Relaxed structures: GeO2

Films of GeO2 with (10-11) faces were cut to different thicknesses. Each has the bulk's composition, and bare surfaces. The in-plane lattice was held at the bulk's, and all atoms relaxed.

The (10-11) surface of GeO2 (P3121), 3.4 Å film, relaxed in HSE06:
9
Lattice="5.0661 0 0 -2.533 7.1926 0 0 0 15.7013" pbc="T T F"
O 4.362 0.555 7.229
O 1.829 2.952 7.229
O -0.704 5.35 7.229
Ge 3.096 1.753 7.851
Ge 0.563 4.151 7.851
Ge -1.97 6.548 7.851
O 1.829 0.555 8.472
O -0.704 2.952 8.472
O 1.829 5.35 8.472

The (10-11) surface of GeO2 (P3121), 3.4 Å film, relaxed in PBEsol:
9
Lattice="4.99 0 0 -2.495 7.1466 0 0 0 15.7013" pbc="T T F"
O 4.297 0.551 7.17
O 1.802 2.933 7.17
O -0.693 5.316 7.17
Ge 3.049 1.742 7.851
Ge 0.554 4.124 7.851
Ge -1.941 6.507 7.851
O 1.802 0.551 8.532
O -0.693 2.933 8.531
O 1.802 5.315 8.531

The (10-11) surface of GeO2 (P3121), 3.4 Å film, relaxed in r2SCAN:
9
Lattice="4.988 0 0 -2.494 7.132 0 0 0 15.7013" pbc="T T F"
O 4.295 0.55 7.188
O 1.801 2.927 7.188
O -0.693 5.305 7.188
Ge 3.048 1.739 7.851
Ge 0.554 4.116 7.851
Ge -1.94 6.493 7.851
O 1.801 0.55 8.513
O -0.693 2.927 8.513
O 1.801 5.305 8.513

The (10-11) surface of GeO2 (P3121), 3.4 Å film, relaxed in r2SCAN+D3(BJ):
9
Lattice="4.9442 0 0 -2.4721 7.095 0 0 0 15.7013" pbc="T T F"
O 4.257 0.547 7.169
O 1.785 2.912 7.169
O -0.687 5.277 7.169
Ge 3.021 1.73 7.851
Ge 0.549 4.095 7.851
Ge -1.923 6.46 7.851
O 1.785 0.547 8.532
O -0.687 2.912 8.532
O 1.785 5.277 8.532

The (10-11) surface of GeO2 (P3121), 6.9 Å film, relaxed in HSE06:
18
Lattice="5.0661 0 0 -2.533 7.1926 0 0 0 19.1432" pbc="T T F"
O 1.194 3.025 6.813
O -0.854 5.228 7.241
O 2.268 7.179 7.595
Ge 0.314 4.013 7.757
O 2.183 0.767 8.305
Ge -1.321 6.506 8.286
Ge 3.842 1.035 8.524
O -0.927 2.798 8.783
O 0.901 4.893 9.206
O -1.632 6.039 9.937
O 4.139 0.941 10.36
Ge 3.842 2.705 10.619
O 2.183 2.972 10.838
Ge 1.212 4.426 10.857
Ge -2.219 6.919 11.387
O -0.265 3.752 11.548
O 1.679 5.704 11.902
O 1.194 0.714 12.33

The (10-11) surface of GeO2 (P3121), 6.9 Å film, relaxed in PBEsol:
18
Lattice="4.99 0 0 -2.495 7.1466 0 0 0 19.1432" pbc="T T F"
O 1.383 3.063 6.867
O -0.851 5.16 7.151
O 2.197 7.073 7.562
Ge 0.355 3.988 7.74
Ge -1.314 6.378 8.296
O 2.08 0.748 8.397
Ge 3.773 0.976 8.555
O -0.895 2.767 8.742
O 0.756 4.988 9.21
O -1.739 5.874 9.934
O 4.095 0.949 10.401
Ge 3.773 2.739 10.589
O 2.08 2.967 10.746
Ge 1.181 4.484 10.847
Ge -2.14 6.874 11.403
O -0.298 3.789 11.581
O 1.644 5.702 11.992
O 1.383 0.652 12.276

The (10-11) surface of GeO2 (P3121), 6.9 Å film, relaxed in r2SCAN:
18
Lattice="4.988 0 0 -2.494 7.132 0 0 0 19.1432" pbc="T T F"
O 1.339 3.042 6.872
O -0.836 5.163 7.186
O 2.188 7.079 7.571
Ge 0.35 3.982 7.762
Ge -1.325 6.397 8.281
O 2.087 0.757 8.375
Ge 3.761 1.005 8.536
O -0.9 2.774 8.765
O 0.819 4.934 9.22
O -1.675 5.906 9.923
O 4.088 0.933 10.378
Ge 3.761 2.702 10.608
O 2.087 2.951 10.768
Ge 1.169 4.443 10.862
Ge -2.144 6.858 11.382
O -0.306 3.76 11.572
O 1.658 5.676 11.957
O 1.339 0.666 12.271

The (10-11) surface of GeO2 (P3121), 6.9 Å film, relaxed in r2SCAN+D3(BJ):
18
Lattice="4.9442 0 0 -2.4721 7.095 0 0 0 19.1432" pbc="T T F"
O 1.409 3.047 6.91
O -0.824 5.126 7.163
O 2.148 7.027 7.56
Ge 0.366 3.962 7.766
Ge -1.325 6.337 8.279
O 2.04 0.746 8.417
Ge 3.718 0.993 8.54
O -0.883 2.758 8.76
O 0.767 4.942 9.228
O -1.705 5.841 9.916
O 4.061 0.93 10.383
Ge 3.718 2.696 10.603
O 2.04 2.943 10.727
Ge 1.147 4.447 10.864
Ge -2.106 6.821 11.378
O -0.324 3.757 11.583
O 1.648 5.657 11.981
O 1.409 0.642 12.234

The (10-11) surface of GeO2 (P3121), 10.3 Å film, relaxed in HSE06:
27
Lattice="5.0661 0 0 -2.533 7.1926 0 0 0 22.5851" pbc="T T F"
O 1.413 3.296 6.815
O -0.736 5.371 7.34
Ge 0.342 4.026 7.805
O 4.761 0.055 7.857
Ge -1.286 6.616 8.358
O 2.188 0.887 8.53
Ge 3.844 1.277 8.644
O -0.789 2.91 8.758
O 0.978 4.846 9.348
O -1.517 6.084 10.045
O 4.144 0.931 10.598
O 2.065 2.692 10.918
Ge 1.014 4.072 10.861
Ge 2.618 6.781 11.293
Ge 3.547 2.297 11.724
O -0.468 3.677 11.667
O 1.611 5.438 11.987
O 1.016 0.285 12.541
O 3.511 1.524 13.237
O 1.744 3.459 13.827
Ge 1.311 5.092 13.942
O -0.345 5.482 14.055
Ge -1.286 6.946 14.227
O 2.228 6.315 14.728
Ge 2.875 2.344 14.78
O 1.797 0.998 15.245
O 3.946 3.073 15.77

The (10-11) surface of GeO2 (P3121), 10.3 Å film, relaxed in PBEsol:
27
Lattice="4.99 0 0 -2.495 7.1466 0 0 0 22.5851" pbc="T T F"
O 1.482 3.343 6.777
O -0.714 5.38 7.286
O 4.644 0.054 7.839
Ge 0.401 4.058 7.782
Ge -1.255 6.614 8.346
O 2.107 1.002 8.469
Ge 3.791 1.316 8.671
O -0.696 2.949 8.83
O 1.011 4.902 9.341
O -1.428 6.066 10.048
O 4.04 0.935 10.602
Ge 0.893 4.044 10.825
O 1.901 2.604 10.895
Ge 2.578 6.738 11.293
O -0.594 3.725 11.69
Ge 3.388 2.285 11.76
O 1.545 5.394 11.983
O 1.067 0.263 12.537
O 3.506 1.427 13.244
O 1.799 3.379 13.755
Ge 1.296 5.012 13.914
O -0.388 5.326 14.116
Ge -1.255 6.861 14.239
O 2.149 6.274 14.746
Ge 2.896 2.27 14.804
O 1.781 0.949 15.3
O -1.013 2.985 15.809

The (10-11) surface of GeO2 (P3121), 10.3 Å film, relaxed in r2SCAN:
27
Lattice="4.988 0 0 -2.494 7.132 0 0 0 22.5851" pbc="T T F"
O 1.5 3.317 6.825
O -0.705 5.347 7.31
O 4.639 0.036 7.848
Ge 0.395 4.024 7.798
Ge -1.274 6.569 8.351
O 2.102 0.946 8.51
Ge 3.771 1.293 8.65
O -0.732 2.917 8.78
O 0.997 4.857 9.351
O -1.455 6.036 10.047
O 4.055 0.925 10.591
Ge 0.935 4.048 10.85
O 1.938 2.623 10.918
Ge 2.582 6.724 11.293
Ge 3.429 2.268 11.735
O -0.556 3.693 11.667
O 1.561 5.391 11.994
O 1.039 0.28 12.538
O 3.491 1.459 13.234
O 1.762 3.399 13.806
Ge 1.277 5.023 13.935
O -0.392 5.37 14.075
Ge -1.274 6.879 14.234
O 2.145 6.28 14.737
Ge 2.889 2.292 14.787
O 1.789 0.968 15.275
O -0.994 2.999 15.761

The (10-11) surface of GeO2 (P3121), 10.3 Å film, relaxed in r2SCAN+D3(BJ):
27
Lattice="4.9442 0 0 -2.4721 7.095 0 0 0 22.5851" pbc="T T F"
O 1.54 3.322 6.833
O -0.688 5.332 7.302
Ge 0.42 4.021 7.796
O 4.576 0.037 7.85
Ge -1.268 6.542 8.351
O 2.06 0.972 8.509
Ge 3.73 1.304 8.659
O -0.697 2.919 8.798
O 1.007 4.856 9.353
O -1.427 6.01 10.049
O 4.005 0.922 10.593
Ge 0.892 4.03 10.84
O 1.877 2.59 10.915
Ge 2.557 6.689 11.293
Ge 3.364 2.253 11.745
O -0.595 3.693 11.67
O 1.533 5.361 11.992
O 1.045 0.273 12.536
O 3.479 1.427 13.232
O 1.776 3.364 13.787
Ge 1.258 4.979 13.926
O -0.412 5.311 14.076
Ge -1.268 6.836 14.234
O 2.104 6.246 14.735
Ge 2.892 2.262 14.789
O 1.784 0.951 15.283
O -0.932 2.961 15.752

The (10-11) surface of GeO2 (P3121), 13.8 Å film, relaxed in HSE06:
36
Lattice="5.0661 0 0 -2.533 7.1926 0 0 0 26.027" pbc="T T F"
O 1.279 3.189 6.763
O -0.697 5.39 7.409
Ge 0.362 4.014 7.831
O 4.827 0.05 7.946
Ge -1.192 6.659 8.421
O 2.264 0.946 8.506
Ge 3.917 1.305 8.667
O -0.788 2.946 8.841
O 1.098 4.771 9.328
O -1.318 6.235 10.143
O 4.208 0.96 10.673
Ge 1.04 4.142 10.916
O 1.998 2.672 11.082
Ge 2.646 6.747 11.348
Ge 3.573 2.34 11.692
O -0.477 3.725 11.684
O 1.629 5.47 11.922
O 0.962 0.176 12.739
O 3.495 1.631 13.288
O 1.629 3.53 14.105
O -0.477 5.274 14.343
Ge -1.493 6.659 14.335
Ge 2.646 2.253 14.679
O 1.998 6.327 14.945
Ge 1.04 4.857 15.111
O 1.675 0.847 15.354
O 3.748 2.765 15.884
O 1.098 4.228 16.699
O -0.788 6.053 17.186
Ge 1.384 0.502 17.36
O -0.269 0.861 17.521
Ge 3.874 2.341 17.606
O 2.294 1.757 18.081
Ge 0.362 4.986 18.196
O -0.697 3.609 18.618
O 1.279 5.81 19.264

The (10-11) surface of GeO2 (P3121), 13.8 Å film, relaxed in PBEsol:
36
Lattice="4.99 0 0 -2.495 7.1466 0 0 0 26.027" pbc="T T F"
O 1.368 3.242 6.736
O -0.653 5.408 7.355
Ge 0.433 4.046 7.818
O 4.715 0.048 7.921
Ge -1.16 6.657 8.409
O 2.182 1.057 8.467
Ge 3.864 1.347 8.678
O -0.72 2.994 8.872
O 1.145 4.833 9.333
O -1.23 6.217 10.146
O 4.121 0.972 10.658
Ge 0.969 4.145 10.907
O 1.857 2.611 11.086
Ge 2.613 6.707 11.34
Ge 3.462 2.345 11.699
O -0.581 3.799 11.677
O 1.588 5.442 11.965
O 0.977 0.199 12.736
O 3.472 1.597 13.291
O 1.587 3.5 14.062
Ge -1.528 6.597 14.328
O -0.581 5.143 14.35
Ge 2.613 2.235 14.687
O 1.857 6.331 14.941
Ge 0.969 4.797 15.12
O 1.626 0.823 15.369
O 3.76 2.724 15.881
O 1.145 4.108 16.694
O -0.72 5.948 17.155
Ge 1.369 0.448 17.349
O 4.677 0.738 17.56
Ge 3.83 2.285 17.618
O 2.22 1.747 18.106
Ge 0.433 4.896 18.209
O -0.653 3.534 18.672
O 1.368 5.699 19.291

The (10-11) surface of GeO2 (P3121), 13.8 Å film, relaxed in r2SCAN:
36
Lattice="4.988 0 0 -2.494 7.132 0 0 0 26.027" pbc="T T F"
O 1.411 3.243 6.781
O -0.644 5.382 7.383
Ge 0.437 4.026 7.833
O 4.71 0.042 7.935
Ge -1.178 6.62 8.417
O 2.178 1.012 8.509
Ge 3.845 1.332 8.669
O -0.73 2.966 8.837
O 1.127 4.794 9.353
O -1.269 6.185 10.144
O 4.124 0.968 10.663
Ge 0.979 4.133 10.93
O 1.879 2.619 11.102
Ge 2.607 6.698 11.344
Ge 3.47 2.325 11.706
O -0.564 3.761 11.674
O 1.583 5.44 11.963
O 0.974 0.194 12.73
O 3.468 1.598 13.297
O 1.583 3.484 14.064
Ge -1.518 6.599 14.321
O -0.564 5.162 14.353
Ge 2.607 2.226 14.683
O 1.879 6.304 14.925
Ge 0.979 4.79 15.097
O 1.63 0.823 15.364
O 3.719 2.739 15.883
O 1.127 4.129 16.673
O -0.73 5.957 17.19
Ge 1.351 0.46 17.358
O 4.672 0.779 17.518
Ge 3.81 2.304 17.61
O 2.216 1.749 18.092
Ge 0.437 4.898 18.194
O -0.644 3.542 18.644
O 1.411 5.681 19.245

The (10-11) surface of GeO2 (P3121), 13.8 Å film, relaxed in r2SCAN+D3(BJ):
36
Lattice="4.9442 0 0 -2.4721 7.095 0 0 0 26.027" pbc="T T F"
O 1.494 3.28 6.804
O -0.613 5.375 7.379
Ge 0.481 4.034 7.841
O 4.648 0.045 7.937
Ge -1.171 6.596 8.42
O 2.134 1.043 8.518
Ge 3.805 1.349 8.673
O -0.686 2.971 8.84
O 1.14 4.802 9.375
O -1.246 6.161 10.147
O 4.073 0.973 10.661
Ge 0.942 4.125 10.94
O 1.817 2.596 11.113
Ge 2.578 6.668 11.342
Ge 3.411 2.314 11.715
O -0.61 3.771 11.67
O 1.553 5.423 11.981
O 0.973 0.201 12.726
O 3.445 1.582 13.301
O 1.553 3.454 14.046
Ge -1.533 6.563 14.312
O -0.61 5.106 14.357
Ge 2.578 2.209 14.685
O 1.817 6.282 14.914
Ge 0.942 4.752 15.087
O 1.6 0.809 15.366
O 3.698 2.716 15.88
O 1.14 4.076 16.652
O -0.686 5.906 17.187
Ge 1.333 0.434 17.354
O 4.606 0.74 17.509
Ge 3.773 2.281 17.607
O 2.176 1.738 18.09
Ge 0.481 4.844 18.186
O -0.613 3.503 18.648
O 1.494 5.598 19.223
